Relaxed structures: Zr3O

Films of Zr3O with (11-20) faces were cut to different thicknesses. Each has the bulk's composition, and bare surfaces. The in-plane lattice was held at the bulk's, and all atoms relaxed.

The (11-20) surface of Zr3O (P6322), 5.6 Å film, relaxed in r2SCAN:
16
Lattice="5.1954 0 0 0 9.789 0 0 0 17.689" pbc="T T F"
Zr 2.598 0 6.654
Zr 1.966 3.644 6.875
Zr 3.23 6.145 6.875
O 3.315 1.88 7.263
O 1.88 7.909 7.263
Zr 0 0 8.039
Zr 4.745 3.226 8.445
Zr 0.451 6.563 8.445
Zr 2.147 1.669 9.244
Zr 3.049 8.12 9.244
Zr 2.598 4.894 9.65
O 0.717 3.015 10.426
O 4.478 6.774 10.426
Zr 4.563 1.251 10.814
Zr 0.632 8.538 10.814
Zr 0 4.894 11.035

The (11-20) surface of Zr3O (P6322), 5.6 Å film, relaxed in PBEsol:
16
Lattice="5.1554 0 0 0 9.6734 0 0 0 17.689" pbc="T T F"
Zr 2.578 0 6.728
Zr 2.33 3.339 6.841
Zr 2.826 6.334 6.841
O 3.713 1.676 7.359
O 1.442 7.998 7.359
Zr 0 0 8.17
Zr 5.01 3.157 8.383
Zr 0.145 6.516 8.383
Zr 2.433 1.68 9.306
Zr 2.723 7.994 9.306
Zr 2.578 4.837 9.519
O 1.136 3.161 10.33
O 4.02 6.512 10.33
Zr 4.908 1.497 10.848
Zr 0.248 8.176 10.848
Zr 0 4.837 10.961

The (11-20) surface of Zr3O (P6322), 8.4 Å film, relaxed in r2SCAN:
24
Lattice="5.1954 0 0 0 9.789 0 0 0 20.4814" pbc="T T F"
Zr 2.598 0 6.707
Zr 2.429 3.342 6.7
Zr 2.766 6.447 6.7
O 3.789 1.688 7.351
O 1.406 8.101 7.351
Zr 0 0 8.064
Zr 5.16 3.174 8.371
Zr 0.036 6.615 8.371
Zr 2.592 1.647 9.299
Zr 2.598 4.894 9.334
Zr 2.603 8.142 9.299
O 1.299 3.239 10.241
O 3.897 6.55 10.241
Zr 0 4.894 11.147
Zr 0.006 1.647 11.183
Zr 5.19 8.142 11.183
Zr 2.633 3.174 12.11
Zr 2.562 6.615 12.11
Zr 2.598 0 12.417
O 4.004 1.688 13.13
O 1.191 8.101 13.13
Zr 0 0 13.774
Zr 0.168 3.342 13.782
Zr 5.027 6.447 13.782

The (11-20) surface of Zr3O (P6322), 8.4 Å film, relaxed in PBEsol:
24
Lattice="5.1554 0 0 0 9.6734 0 0 0 20.4814" pbc="T T F"
Zr 2.578 0 6.744
Zr 2.427 3.272 6.763
Zr 2.728 6.401 6.763
O 3.795 1.662 7.383
O 1.361 8.011 7.383
Zr 0 0 8.099
Zr 5.124 3.13 8.394
Zr 0.031 6.543 8.394
Zr 2.578 1.615 9.328
Zr 2.578 4.837 9.344
Zr 2.578 8.058 9.328
O 1.289 3.208 10.241
O 3.867 6.465 10.241
Zr 0 4.837 11.137
Zr 0 1.615 11.154
Zr 0 8.058 11.154
Zr 2.609 3.13 12.088
Zr 2.546 6.543 12.088
Zr 2.578 0 12.382
O 3.938 1.662 13.099
O 1.217 8.011 13.099
Zr 0 0 13.738
Zr 0.151 3.272 13.719
Zr 5.005 6.401 13.719

The (11-20) surface of Zr3O (P6322), 11.2 Å film, relaxed in r2SCAN:
32
Lattice="5.1954 0 0 0 9.789 0 0 0 23.2739" pbc="T T F"
Zr 2.598 0 6.688
Zr 2.376 3.357 6.692
Zr 2.82 6.432 6.692
O 3.757 1.685 7.331
O 1.438 8.104 7.331
Zr 0 0 8.084
Zr 5.124 3.184 8.338
Zr 0.072 6.605 8.338
Zr 2.542 1.666 9.264
Zr 2.598 4.894 9.319
Zr 2.654 8.123 9.264
O 1.25 3.245 10.233
O 3.945 6.544 10.233
Zr 0 4.894 11.086
Zr 5.12 1.67 11.152
Zr 0.075 8.119 11.152
Zr 2.523 3.225 12.122
Zr 2.673 6.564 12.122
Zr 2.598 0 12.188
O 3.848 1.649 13.041
O 1.348 8.14 13.041
Zr 0 0 13.955
Zr 5.14 3.229 14.01
Zr 0.056 6.56 14.01
Zr 2.526 1.71 14.936
Zr 2.669 8.079 14.936
Zr 2.598 4.894 15.19
O 1.16 3.209 15.943
O 4.036 6.58 15.943
Zr 4.974 1.537 16.582
Zr 0 4.894 16.586
Zr 0.222 8.252 16.582

The (11-20) surface of Zr3O (P6322), 11.2 Å film, relaxed in PBEsol:
32
Lattice="5.1554 0 0 0 9.6734 0 0 0 23.2739" pbc="T T F"
Zr 2.578 0 6.739
Zr 2.388 3.278 6.768
Zr 2.767 6.396 6.768
O 3.773 1.656 7.38
O 1.383 8.017 7.38
Zr 0 0 8.126
Zr 5.099 3.139 8.381
Zr 0.057 6.534 8.381
Zr 2.541 1.634 9.311
Zr 2.578 4.837 9.336
Zr 2.614 8.04 9.311
O 1.251 3.21 10.246
O 3.904 6.464 10.246
Zr 0 4.837 11.089
Zr 5.097 1.642 11.163
Zr 0.058 8.031 11.163
Zr 2.519 3.194 12.111
Zr 2.636 6.479 12.111
Zr 2.578 0 12.184
O 3.829 1.627 13.028
O 1.326 8.047 13.028
Zr 0 0 13.938
Zr 5.119 3.203 13.963
Zr 0.037 6.47 13.963
Zr 2.521 1.697 14.893
Zr 2.634 7.976 14.893
Zr 2.578 4.837 15.147
O 1.195 3.181 15.894
O 3.96 6.493 15.894
Zr 4.966 1.559 16.506
Zr 0 4.837 16.535
Zr 0.19 8.114 16.506

The (11-20) surface of Zr3O (P6322), 14.0 Å film, relaxed in r2SCAN:
40
Lattice="5.1954 0 0 0 9.789 0 0 0 26.0664" pbc="T T F"
Zr 2.598 0 6.655
Zr 2.375 3.365 6.678
Zr 2.82 6.424 6.678
O 3.756 1.695 7.301
O 1.44 8.094 7.301
Zr 0 0 8.034
Zr 5.117 3.19 8.34
Zr 0.078 6.599 8.34
Zr 2.541 1.65 9.235
Zr 2.654 8.139 9.235
Zr 2.598 4.894 9.311
O 1.256 3.245 10.221
O 3.94 6.544 10.221
Zr 5.136 1.645 11.117
Zr 0 4.894 11.12
Zr 0.06 8.144 11.117
Zr 2.575 3.194 12.075
Zr 2.62 6.595 12.075
Zr 2.598 0 12.171
O 3.897 1.63 13.033
O 1.299 8.159 13.033
Zr 0 0 13.896
Zr 0.023 3.194 13.992
Zr 5.173 6.595 13.992
Zr 2.657 1.645 14.949
Zr 2.598 4.894 14.947
Zr 2.538 8.144 14.949
O 1.342 3.245 15.846
O 3.853 6.544 15.846
Zr 0.056 1.65 16.832
Zr 0 4.894 16.755
Zr 5.139 8.139 16.832
Zr 2.676 3.19 17.726
Zr 2.52 6.599 17.726
Zr 2.598 0 18.032
O 4.038 1.695 18.765
O 1.158 8.094 18.765
Zr 0 0 19.412
Zr 0.223 3.365 19.388
Zr 4.973 6.424 19.388

The (11-20) surface of Zr3O (P6322), 14.0 Å film, relaxed in PBEsol:
40
Lattice="5.1554 0 0 0 9.6734 0 0 0 26.0664" pbc="T T F"
Zr 2.578 0 6.723
Zr 2.381 3.289 6.769
Zr 2.774 6.385 6.769
O 3.766 1.666 7.369
O 1.389 8.008 7.369
Zr 0 0 8.098
Zr 5.091 3.145 8.395
Zr 0.065 6.528 8.395
Zr 2.537 1.623 9.299
Zr 2.578 4.837 9.348
Zr 2.619 8.051 9.299
O 1.251 3.212 10.249
O 3.905 6.461 10.249
Zr 5.107 1.623 11.145
Zr 0 4.837 11.138
Zr 0.049 8.051 11.145
Zr 2.558 3.164 12.087
Zr 2.598 6.51 12.087
Zr 2.578 0 12.179
O 3.867 1.615 13.033
O 1.289 8.059 13.033
Zr 0 0 13.888
Zr 0.02 3.164 13.98
Zr 5.135 6.51 13.98
Zr 2.626 1.623 14.922
Zr 2.578 4.837 14.929
Zr 2.529 8.051 14.922
O 1.327 3.212 15.817
O 3.828 6.461 15.817
Zr 0 4.837 16.719
Zr 0.041 1.623 16.768
Zr 5.114 8.051 16.768
Zr 2.642 3.145 17.671
Zr 2.513 6.528 17.671
Zr 2.578 0 17.968
O 3.967 1.666 18.698
O 1.189 8.008 18.698
Zr 0 0 19.343
Zr 0.196 3.289 19.298
Zr 4.959 6.385 19.298
